Relaxed structures: Y2Pt4Al3Ge

One point defect at a time was put into Y2Pt4Al3Ge: Y vacancy; Ge interstitial. The perfect cell has 30 atoms. Its lattice was held, and the atoms relaxed.

Y2Pt4Al3Ge (P-4m2), relaxed in r2SCAN:
{"group": "P-4m2", "cell": {"a": 4.162, "c": 10.486}, "sites": [["Al", "1c", 0.5, 0.5, 0.5], ["Al", "2g", 0, 0.5, 0.1321], ["Ge", "1d", 0, 0, 0.5], ["Pt", "1a", 0, 0, 0], ["Pt", "1b", 0.5, 0.5, 0], ["Pt", "2g", 0, 0.5, 0.3636], ["Y", "2g", 0, 0.5, 0.7448]]}

Y2Pt4Al3Ge (P-4m2), relaxed in PBEsol:
{"group": "P-4m2", "cell": {"a": 4.131, "c": 10.485}, "sites": [["Al", "1c", 0.5, 0.5, 0.5], ["Al", "2g", 0, 0.5, 0.1332], ["Ge", "1d", 0, 0, 0.5], ["Pt", "1a", 0, 0, 0], ["Pt", "1b", 0.5, 0.5, 0], ["Pt", "2g", 0, 0.5, 0.3635], ["Y", "2g", 0, 0.5, 0.7448]]}

A neutral Y vacancy in Y2Pt4Al3Ge (P-4m2), 30-atom cell, relaxed in r2SCAN:
29
Lattice="4.1615 4.1615 0 -8.3231 4.1615 0 0 0 10.4861" pbc="T T T"
Pt -4.162 4.162 0.038
Pt -2.081 6.242 0.023
Al -2.015 4.105 1.392
Al -6.308 4.218 1.392
Al 2.081 4.162 1.443
Y -4.181 2.112 2.683
Y -4.142 6.211 2.683
Pt -6.221 4.107 3.819
Pt -2.102 4.216 3.819
Pt 2.081 4.162 3.865
Al -2.039 2.109 5.184
Al 2.039 2.052 5.184
Ge -8.309 4.16 5.214
Ge -0.015 4.163 5.214
Ge -4.162 4.162 5.282
Al -2.081 6.242 5.291
Pt -4.141 2.079 6.69
Pt 0 2.081 6.668
Pt -4.182 6.245 6.69
Y 2.081 4.162 7.726
Y -6.26 4.165 7.804
Y -2.063 4.158 7.804
Al -4.168 2.095 9.117
Al 0 2.081 9.094
Al -4.155 6.228 9.117
Pt -2.079 2.058 10.468
Pt 2.079 2.104 10.468
Pt 0.026 4.162 10.463
Pt 4.136 4.161 10.463

A neutral Y vacancy in Y2Pt4Al3Ge (P-4m2), 30-atom cell, relaxed in PBEsol:
29
Lattice="4.1306 4.1306 0 -8.2612 4.1306 0 0 0 10.4854" pbc="T T T"
Pt -2.065 6.196 0.036
Pt -4.131 4.131 0.05
Al -1.994 4.067 1.406
Al 2.065 4.131 1.443
Al -6.267 4.194 1.406
Y -4.154 2.101 2.68
Y -4.107 6.16 2.68
Pt -6.177 4.078 3.821
Pt -2.084 4.183 3.821
Pt 2.065 4.131 3.855
Al 2.031 2.042 5.187
Al -2.031 2.089 5.187
Ge -8.251 4.127 5.216
Ge -0.01 4.134 5.216
Ge -4.131 4.131 5.28
Al -2.065 6.196 5.293
Pt -4.109 2.063 6.69
Pt 0 2.065 6.667
Pt -4.153 6.198 6.69
Y 2.065 4.131 7.742
Y -6.216 4.136 7.803
Y -2.045 4.126 7.803
Al -4.146 2.088 9.106
Al 0 2.065 9.081
Al -4.115 6.173 9.106
Pt -2.067 2.044 10.457
Pt 2.067 2.086 10.457
Pt 0.024 4.134 10.454
Pt 4.106 4.127 10.454

A neutral Ge interstitial in Y2Pt4Al3Ge (P-4m2), 30-atom cell, relaxed in r2SCAN:
31
Lattice="4.1615 4.1615 0 -8.3231 4.1615 0 0 0 10.4861" pbc="T T T"
Pt -2.111 2.042 0.033
Pt -4.197 4.159 0.014
Pt -4.187 8.249 0.014
Al 2.067 4.027 1.325
Al -2.128 4.219 1.325
Al -6.273 4.123 1.351
Y -0.061 1.505 2.624
Y -4.162 2.579 2.624
Ge -0.03 4.123 2.662
Y -4.192 6.204 2.736
Pt -6.273 4.123 3.857
Pt 2.037 4.07 3.909
Pt -2.098 4.175 3.909
Al -2.111 2.042 5.279
Ge -4.182 4.155 5.323
Al -6.301 6.175 5.322
Al -2.082 6.232 5.322
Ge -4.202 8.253 5.323
Ge -0.03 4.123 5.519
Pt -0.058 1.985 6.733
Pt -4.165 2.099 6.733
Pt -4.192 6.204 6.681
Y -6.273 4.123 7.864
Y -2.096 4.129 7.912
Y 2.035 4.117 7.912
Al -0.046 2.02 9.144
Al -4.192 6.204 9.076
Al -0.015 6.226 9.144
Pt -6.261 6.17 10.429
Pt -2.123 6.237 10.429
Pt -0.03 4.123 10.472

A neutral Ge interstitial in Y2Pt4Al3Ge (P-4m2), 30-atom cell, relaxed in PBEsol:
31
Lattice="4.1306 4.1306 0 -8.2612 4.1306 0 0 0 10.4854" pbc="T T T"
Pt -4.17 4.132 0.006
Pt -0.03 4.092 0.005
Pt -4.151 8.182 0.006
Pt -2.096 2.027 0.05
Al 2.069 3.985 1.343
Al -2.13 4.2 1.343
Al -6.226 4.092 1.37
Y -0.059 1.496 2.617
Y -4.132 2.558 2.617
Ge -0.03 4.092 2.662
Y -4.161 6.157 2.754
Pt 2.027 4.036 3.904
Pt -6.226 4.092 3.858
Pt -2.087 4.148 3.904
Al -2.096 2.027 5.266
Al 1.995 1.999 5.325
Ge -4.152 4.118 5.315
Al -2.055 6.185 5.325
Ge -4.169 8.197 5.315
Ge -0.03 4.092 5.511
Pt -0.068 1.967 6.741
Pt -4.123 2.086 6.741
Pt -4.161 6.157 6.667
Y -6.226 4.092 7.859
Y -2.076 4.099 7.911
Y 2.016 4.085 7.911
Al -0.052 2.006 9.139
Al -4.161 6.157 9.051
Al -0.008 6.179 9.139
Pt -6.214 6.121 10.425
Pt -2.108 6.194 10.425
